Relaxed structures: TiCo6Ge6

A uniaxial stress strained TiCo6Ge6 along [11-20]. Positive strain is tensile. The atoms and the rest of the lattice relaxed, so that the only stress is the imposed one.

TiCo6Ge6 (P6/mmm), -1% uniaxial strain along [11-20], relaxed in r2SCAN (VASP):
{"group": "Cmmm", "cell": {"a": 4.937, "b": 8.655, "c": 7.621}, "sites": [["Co", "4l", 0, 0.5, 0.2492], ["Co", "8m", 0.25, 0.25, 0.2493], ["Ge", "4i", 0, 0.3334, 0], ["Ge", "4j", 0, 0.3335, 0.5], ["Ge", "4k", 0, 0, 0.333], ["Ti", "2a", 0, 0, 0]]}

TiCo6Ge6 (P6/mmm), -1% uniaxial strain along [11-20], relaxed in PBEsol (VASP):
{"group": "Cmmm", "cell": {"a": 4.905, "b": 8.601, "c": 7.642}, "sites": [["Co", "4l", 0, 0.5, 0.2485], ["Co", "8m", 0.25, 0.25, 0.2487], ["Ge", "4i", 0, 0.3335, 0], ["Ge", "4j", 0, 0.3336, 0.5], ["Ge", "4k", 0, 0, 0.3335], ["Ti", "2a", 0, 0, 0]]}

TiCo6Ge6 (P6/mmm), -2% uniaxial strain along [11-20], relaxed in r2SCAN (VASP):
{"group": "Cmmm", "cell": {"a": 4.888, "b": 8.672, "c": 7.639}, "sites": [["Co", "4l", 0, 0.5, 0.2489], ["Co", "8m", 0.25, 0.25, 0.2494], ["Ge", "4i", 0, 0.3334, 0], ["Ge", "4j", 0, 0.3337, 0.5], ["Ge", "4k", 0, 0, 0.333], ["Ti", "2a", 0, 0, 0]]}

TiCo6Ge6 (P6/mmm), -2% uniaxial strain along [11-20], relaxed in PBEsol (VASP):
{"group": "Cmmm", "cell": {"a": 4.856, "b": 8.622, "c": 7.66}, "sites": [["Co", "4l", 0, 0.5, 0.2482], ["Co", "8m", 0.25, 0.25, 0.2488], ["Ge", "4i", 0, 0.3335, 0], ["Ge", "4j", 0, 0.3338, 0.5], ["Ge", "4k", 0, 0, 0.3335], ["Ti", "2a", 0, 0, 0]]}

TiCo6Ge6 (P6/mmm), -3% uniaxial strain along [11-20], relaxed in r2SCAN (VASP):
{"group": "Cmmm", "cell": {"a": 4.838, "b": 8.691, "c": 7.658}, "sites": [["Co", "4l", 0, 0.5, 0.2485], ["Co", "8m", 0.25, 0.25, 0.2494], ["Ge", "4i", 0, 0.3334, 0], ["Ge", "4j", 0, 0.3341, 0.5], ["Ge", "4k", 0, 0, 0.3331], ["Ti", "2a", 0, 0, 0]]}

TiCo6Ge6 (P6/mmm), -3% uniaxial strain along [11-20], relaxed in PBEsol (VASP):
{"group": "Cmmm", "cell": {"a": 4.806, "b": 8.643, "c": 7.678}, "sites": [["Co", "4l", 0, 0.5, 0.2478], ["Co", "8m", 0.25, 0.25, 0.2489], ["Ge", "4i", 0, 0.3335, 0], ["Ge", "4j", 0, 0.3342, 0.5], ["Ge", "4k", 0, 0, 0.3335], ["Ti", "2a", 0, 0, 0]]}

TiCo6Ge6 (P6/mmm), -3% uniaxial strain along [11-20], other dimensions held, relaxed in r2SCAN (VASP):
{"group": "Cmmm", "cell": {"a": 4.838, "b": 8.638, "c": 7.603}, "sites": [["Co", "4l", 0, 0.5, 0.2486], ["Co", "8m", 0.25, 0.25, 0.2494], ["Ge", "4i", 0, 0.3334, 0], ["Ge", "4j", 0, 0.3341, 0.5], ["Ge", "4k", 0, 0, 0.3334], ["Ti", "2a", 0, 0, 0]]}

TiCo6Ge6 (P6/mmm), -3% uniaxial strain along [11-20], other dimensions held, relaxed in PBEsol (VASP):
{"group": "Cmmm", "cell": {"a": 4.806, "b": 8.582, "c": 7.625}, "sites": [["Co", "4l", 0, 0.5, 0.2479], ["Co", "8m", 0.25, 0.25, 0.2488], ["Ge", "4i", 0, 0.3335, 0], ["Ge", "4j", 0, 0.3341, 0.5], ["Ge", "4k", 0, 0, 0.3338], ["Ti", "2a", 0, 0, 0]]}
